Crystal record: Zr4Pb4C5Ge3 (P3m1)

This crystal was built from Sn4Si4C5Ge3 (P3m1; itself made from SiC by substitution) by replacing Si by Pb, then replacing Sn by Zr.

Structure relaxed by rev-vdW-DF2 in the program VASP.

Computing times, on virtual CPUs of a shared server
Method | k-points | One run
rev-vdW-DF2 (VASP) | 10×10×1 | 4.5 min on 16 CPUs
One run is the wall time to compute the 16-atom cell from scratch, at fixed geometry with those k-points, plus any analysis of its bands, orbitals and charges, which differs between methods.

A machine-learned potential finds that this structure, once disturbed, distorts and gains at least 207 meV per atom. The density of states is a broadened average over interpolated bands, and can be 20% or more from the value at the Fermi level itself. The formation energy's elemental references include diamond-cubic C.

Property | rev-vdW-DF2
Formation energy (eV/atom) | 0.604
Volume per atom (Å³) | 21.23
Density of states within 0.4 eV of E_F (states/eV per atom) | 0.45

It has no band gap in rev-vdW-DF2, and the states at the Fermi level are mainly Zr d and Ge p.

In rev-vdW-DF2 it is unstable against its elements.

The crystal is trigonal (P3m1). Its primitive cell in POSCAR format:
Zr4Pb4C5Ge3
1.0
3.7813 0 0
-1.8906 3.2747 0
0 0 27.4309
C Pb Ge Zr
5 4 3 4
Direct
0.6667 0.3333 0.0588
0.3333 0.6667 0.7347
0.6667 0.3333 0.6478
0.3333 0.6667 0.9466
0.6667 0.3333 0.8316
0.3333 0.6667 0.0865
0.6667 0.3333 0.5584
0.3333 0.6667 0.8603
0.6667 0.3333 0.9733
0.3333 0.6667 0.1873
0.3333 0.6667 0.488
0.6667 0.3333 0.3367
0.6667 0.3333 0.241
0.3333 0.6667 0.3913
0.3333 0.6667 0.657
0.6667 0.3333 0.7505